Relaxed structures: MnFe2Ni

Films of MnFe2Ni with (100) faces were cut to different thicknesses. Each has the bulk's composition, and bare surfaces. Indices refer to the conventional cell of the ordered crystal (I4/mmm). On the tetragonal axes of the simpler crystal in which Mn and Ni aren't told apart, (100) is of the type {110}. The in-plane lattice was held at the bulk's, and all atoms relaxed.

The (100) surface of MnFe2Ni (I4/mmm), 3.5 Å film, spin-polarized, relaxed in PBEsol:
8
Lattice="3.4546 0 0 0 7.1503 0 0 0 14.7271" pbc="T T F"
Mn 1.727 3.575 6.085
Fe 0 1.52 6.546
Fe 0 5.63 6.546
Ni 1.727 0 6.909
Ni 0 3.575 7.818
Fe 1.727 2.055 8.181
Fe 1.727 5.095 8.181
Mn 0 0 8.642

The (100) surface of MnFe2Ni (I4/mmm), 5.2 Å film, spin-polarized, relaxed in PBEsol (doubtful):
12
Lattice="3.4546 0 0 0 7.1503 0 0 0 16.4542" pbc="T T F"
Mn 1.727 3.575 6.388
Ni 1.727 0 6.539
Fe 0 1.757 6.538
Fe 0 5.393 6.538
Mn 0 0 8.227
Fe 1.727 1.768 8.227
Ni 0 3.575 8.227
Fe 1.727 5.382 8.227
Ni 1.727 0 9.915
Fe 0 1.757 9.916
Fe 0 5.393 9.916
Mn 1.727 3.575 10.066

The (100) surface of MnFe2Ni (I4/mmm), 6.9 Å film, spin-polarized, relaxed in PBEsol (doubtful):
16
Lattice="3.4546 0 0 0 7.1503 0 0 0 18.1812" pbc="T T F"
Mn 1.727 3.575 6.38
Ni 1.727 0 6.549
Fe 0 1.745 6.568
Fe 0 5.406 6.568
Mn 0 0 8.235
Fe 1.727 1.783 8.209
Ni 0 3.575 8.229
Fe 1.727 5.367 8.209
Mn 1.727 3.575 9.947
Ni 1.727 0 9.952
Fe 0 1.792 9.972
Fe 0 5.358 9.972
Fe 1.727 1.831 11.613
Ni 0 3.575 11.632
Fe 1.727 5.32 11.613
Mn 0 0 11.801
